Crystal record: WAg3 (Pm-3m)

This crystal was derived from VAg3 (Pm-3m; itself made from VZn3 by substitution) by replacing V by W.

How was it computed?
The geometry is from r2SCAN (VASP, 500 eV cutoff) under symmetry constraints. Values from PBEsol (GPAW) and the machine-learned potential SevenNet-0 follow a separate relaxation.

Computing times, on virtual CPUs of a shared Intel Xeon server
Method | k-points | One run
r2SCAN (VASP) | 10×10×10 | not given
r2SCAN (GPAW) | 10×10×10 | 1.9 min on 4 CPUs
PBEsol (GPAW) | 10×10×10 | 63 s on 2 CPUs
r2SCAN+rVV10 (VASP) | 10×10×10 | not given
SevenNet-0 | n/a | under 1 s on 1 CPU
One run is the wall time to compute the 4-atom cell from scratch, at fixed geometry with those k-points, plus any analysis of its bands, orbitals and charges, which differs between methods.

The Fermi velocity is from interpolated bands, which at times puts it 10 to 20% too low. The density of states is a broadened average over interpolated bands, and can be 20% or more from the value at the Fermi level itself.

Where are the atoms?
data_WAg3
_symmetry_space_group_name_H-M 'Pm-3m'
_symmetry_Int_Tables_number 221
_cell_length_a 4.081
_cell_length_b 4.081
_cell_length_c 4.081
_cell_angle_alpha 90
_cell_angle_beta 90
_cell_angle_gamma 90
loop_
_atom_site_label
_atom_site_fract_x
_atom_site_fract_y
_atom_site_fract_z
W1 0 0 0
Ag1 0 0.5 0.5

What is known of its stability?
At 0 K, SevenNet-0 finds no imaginary vibration in a supercell of 32 atoms. In r2SCAN it is unstable against its elements.

What does the calculation predict?
Property | Method and value
Formation energy (eV/atom) | r2SCAN gives 1.067, PBEsol gives 0.951, SevenNet-0 gives 0.720
Volume per atom (Å³) | r2SCAN gives 17.00, PBEsol gives 16.51, SevenNet-0 gives 17.61
Bulk modulus (GPa) | SevenNet-0 gives 117
Density of states at E_F (states/eV per atom) | r2SCAN gives 2.05, PBEsol gives 2.11
Mean Fermi velocity (10⁵ m/s) | r2SCAN gives 1.8, PBEsol gives 1.7

It has no band gap in r2SCAN, and the states at the Fermi level are mainly W d and Ag d.